Computed properties of Ga6AsP4Sb (P1)

This crystal was modelled from Ga6P5Sb (Cm; itself made from GaP by substitution) by replacing 20% of the P by As in an ordered pattern.

Method
We optimised the atoms and lattice with plane-wave HSE06 in VASP. For comparison we relaxed it with r2SCAN (VASP) and the machine-learned potential MACE-MPA-0.

Computing times, on virtual CPUs of a shared Intel Xeon server
Method | k-points | One run
HSE06 (VASP) | 2×2×2 | 12 min on 16 CPUs
r2SCAN (VASP) | 4×4×4 | 2.6 min on 8 CPUs
PBE0 (VASP) | 2×2×2 | 3.8 min on 12 CPUs
MACE-MPA-0 | n/a | under 1 s on 1 CPU
One run is the wall time to compute the 12-atom cell from scratch, at fixed geometry with those k-points, plus any analysis of its bands, orbitals and charges, which differs between methods. Semilocal runs correct the energies, forces and stresses of HSE06 (VASP) for a coarse k-mesh, and a single run's time leaves them out.

Spin-orbit coupling is left out of the properties listed below, though the crystal holds Sb. The formation energy's elemental references include orthorhombic P. The HSE06 k-mesh is coarse, which can put its gap about 0.1 eV off.

Structure
The crystal is triclinic (P1). Its primitive cell in POSCAR format:
Ga6AsP4Sb
1.0
3.4256 -5.936 0.0024
3.424 5.935 0.0037
-2.2774 0.001 6.5427
As P Ga Sb
1 4 6 1
Direct
0.3902 0.06 0.1745
0.2728 0.9427 0.8197
0.0576 0.3889 0.1685
0.9443 0.2759 0.8302
0.7302 0.7288 0.1984
0.7835 0.4404 0.3098
0.9264 0.5607 0.6881
0.4328 0.764 0.3091
0.5616 0.9241 0.6881
0.0907 0.1025 0.3088
0.2022 0.2056 0.686
0.6077 0.6064 0.8188

Stability
At 0 K, MACE-MPA-0 finds no imaginary vibration in a supercell of 48 atoms.

Properties
Band gap (eV): HSE06 gives 1.15, r2SCAN gives 0.71
Formation energy (eV/atom): HSE06 gives −0.289, r2SCAN gives −0.292, MACE-MPA-0 gives −0.223
Volume per atom (Å³): HSE06 gives 22.17, r2SCAN gives 22.07, MACE-MPA-0 gives 22.48
Bulk modulus (GPa): MACE-MPA-0 gives 63

In HSE06 the gap is indirect; the valence edge is mainly P p, Sb p and Ga p. PBE0 typically makes a semiconductor's gap 0.5 eV too wide. The hybrid PBE0 in the program VASP disagrees on the band gap, giving 1.82 eV. The tight-binding model GFN1-xTB disagrees on the volume per atom, giving 24.75 Å³.